Relaxed structures: InCuO

In InCuO, every O atom was replaced by S or Se. Each began in the structure of InCuO, and the atoms and the lattice relaxed within its symmetry.

InCuO (R-3m), unstable to distortion according to a learned potential, relaxed in PBEsol (GPAW):
{"group": "R-3m", "cell": {"a": 5.974, "c": 19.182}, "sites": [["Cu", "3b", 0, 0, 0.5], ["Cu", "9d", 0, 0.5, 0.5], ["In", "3a", 0, 0, 0], ["In", "9e", 0, 0.5, 0], ["O", "6c", 0, 0, 0.1288], ["O", "6c", 0, 0, 0.4071]]}

InCuO (R-3m), unstable to distortion according to a learned potential, relaxed in N12 (VASP):
{"group": "R-3m", "cell": {"a": 6.066, "c": 18.828}, "sites": [["Cu", "3b", 0, 0, 0.5], ["Cu", "9d", 0, 0.5, 0.5], ["In", "3a", 0, 0, 0], ["In", "9e", 0, 0.5, 0], ["O", "6c", 0, 0, 0.132], ["O", "6c", 0, 0, 0.4057]]}

InCuS (R-3m), unstable to distortion according to a learned potential, relaxed in PBEsol (GPAW):
{"group": "R-3m", "cell": {"a": 6.02, "c": 24.84}, "sites": [["Cu", "3b", 0, 0, 0.5], ["Cu", "9d", 0, 0.5, 0.5], ["In", "3a", 0, 0, 0], ["In", "9e", 0, 0.5, 0], ["S", "6c", 0, 0, 0.1153], ["S", "6c", 0, 0, 0.4149]]}

InCuS (R-3m), unstable to distortion according to a learned potential, relaxed in N12 (VASP):
{"group": "R-3m", "cell": {"a": 6.104, "c": 24.687}, "sites": [["Cu", "3b", 0, 0, 0.5], ["Cu", "9d", 0, 0.5, 0.5], ["In", "3a", 0, 0, 0], ["In", "9e", 0, 0.5, 0], ["S", "6c", 0, 0, 0.1172], ["S", "6c", 0, 0, 0.4146]]}

InCuSe (R-3m), unstable to distortion according to a learned potential, relaxed in PBEsol (GPAW):
{"group": "R-3m", "cell": {"a": 6.054, "c": 26.619}, "sites": [["Cu", "3b", 0, 0, 0.5], ["Cu", "9d", 0, 0.5, 0.5], ["In", "3a", 0, 0, 0], ["In", "9e", 0, 0.5, 0], ["Se", "6c", 0, 0, 0.1118], ["Se", "6c", 0, 0, 0.4152]]}

InCuSe (R-3m), unstable to distortion according to a learned potential, relaxed in N12 (VASP):
{"group": "R-3m", "cell": {"a": 6.133, "c": 26.6}, "sites": [["Cu", "3b", 0, 0, 0.5], ["Cu", "9d", 0, 0.5, 0.5], ["In", "3a", 0, 0, 0], ["In", "9e", 0, 0.5, 0], ["Se", "6c", 0, 0, 0.1132], ["Se", "6c", 0, 0, 0.415]]}
